Crystal record: Ca4GeTe5 (I4/mmm)

Ca4GeTe5 was derived from Ca4PbTe5 (I4/mmm) by replacing Pb by Ge.

r2SCAN: meta-GGA DFT (our DFT code), gave the structure
HSE06: hybrid DFT (VASP), at the r2SCAN geometry
PBEsol: plane-wave DFT (our DFT code), relaxed for itself
PET-OMAD-S: machine-learned potential, relaxed for itself

Computing times, on virtual CPUs of a shared Intel Xeon server
Method | k-points | One run
r2SCAN (our DFT code) | 6×6×6 | 2.6 min on 2 CPUs
PBEsol (our DFT code) | 6×6×6 | 2.5 min on 1 CPU
SCAN+rVV10 (VASP) | 6×6×6 | not given
r2SCAN+rVV10 (our DFT code) | 6×6×6 | 4.7 min on 1 CPU
DD-RSH-CAM (our DFT code) | 3×3×3 | 4 min on 2 CPUs
HSE06 (VASP) | 3×3×3 | not given
PET-OMAD-S | n/a | under 1 s on 1 CPU
One run is the wall time to compute the 10-atom cell from scratch, at fixed geometry with those k-points, plus any analysis of its bands, orbitals and charges, which differs between methods. One run of DD-RSH-CAM (our DFT code) leaves out the run for its permittivity.

A machine-learned potential finds that this structure, once disturbed, distorts and gains at least 11 meV per atom. Spin-orbit coupling is left out of the properties listed below, though the crystal holds Te.

Property | r2SCAN | HSE06 | PBEsol | PET-OMAD-S
Band gap (eV) | 1.21 | 1.51 | 1.11 | n/a
Formation energy (eV/atom) | −1.510 | n/a | −1.318 | −1.319
Volume per atom (Å³) | 31.45 | n/a | 30.16 | 30.17
Bulk modulus (GPa) | n/a | n/a | 43 | 40
Harmonic-mean electron mass (m_e) | 0.153 | n/a | 0.160 | n/a
Harmonic-mean hole mass (m_e) | 0.17 | n/a | n/a | n/a

In r2SCAN the gap is direct; the valence edge is mainly Te p and Ge s; the conduction edge is mainly Ge p.

At 0 K, r2SCAN finds it unstable, with imaginary vibration at the zone centre (down to 125i cm⁻¹).

The crystal is tetragonal, I4/mmm (No. 139), with a = 4.457 Å, c = 31.673 Å. Its sites are Ca 4e (0, 0, 0.1990), 4e (0, 0, 0.4010); Te 2b (0, 0, 1/2), 4e (0, 0, 0.0970), 4e (0, 0, 0.3002); Ge 2a (0, 0, 0). Ca has 6 Te at 3.14 to 3.23 Å; Ge has 6 Te at 3.07 to 3.15 Å.